Crystal record: BaMgVO4 (I4mm)

This crystal was modelled from SrCaVO4 (I4mm; itself made from Sr2VO4 by substitution) by replacing Sr by Ba, then replacing Ca by Mg.

Method
Structure relaxed by LDA in the program VASP. Relaxed separately: the machine-learned potential CHGNet 0.3.0.

Computing times, on virtual CPUs of a shared server
Method | k-points | One run
LDA (VASP) | 10×10×10 | 5.2 min on 2 CPUs
CHGNet 0.3.0 | n/a | under 1 s on 1 CPU
One run is the wall time to compute the 7-atom cell from scratch, at fixed geometry with those k-points, plus any analysis of its bands, orbitals and charges, which differs between methods.

A machine-learned potential finds that this structure, once disturbed, distorts and gains at least 138 meV per atom. LDA often misses the gap of magnetic compounds like this one. The density of states is a broadened average over interpolated bands, and can be 20% or more from the value at the Fermi level itself. Bulk BaMgVO4 was computed with parallel spins. At its relaxed geometry under LDA, one antiparallel start ends about 30 meV per magnetic atom higher, and no other order was tried.

Structure
data_BaMgVO4
_symmetry_space_group_name_H-M 'I4mm'
_symmetry_Int_Tables_number 107
_cell_length_a 3.763
_cell_length_b 3.763
_cell_length_c 13.247
_cell_angle_alpha 90
_cell_angle_beta 90
_cell_angle_gamma 90
loop_
_atom_site_label
_atom_site_fract_x
_atom_site_fract_y
_atom_site_fract_z
O1 0 0 0.1535
O2 0 0 0.8683
O3 0 0.5 0.0159
Mg1 0 0 0.5941
V1 0 0 0.0105
Ba1 0 0 0.3418

Properties
Property | Method and value
Formation energy (eV/atom) | LDA gives −2.729
Spin moment per atom (μB) | LDA gives 0.08
Volume per atom (Å³) | LDA gives 13.40, CHGNet 0.3.0 gives 14.73
Density of states at E_F (states/eV per atom) | LDA gives 0.48

It has no band gap in LDA, and the states at the Fermi level are mainly V d.

Stability
At 0 K, CHGNet 0.3.0 finds almost no stiffness against one strain.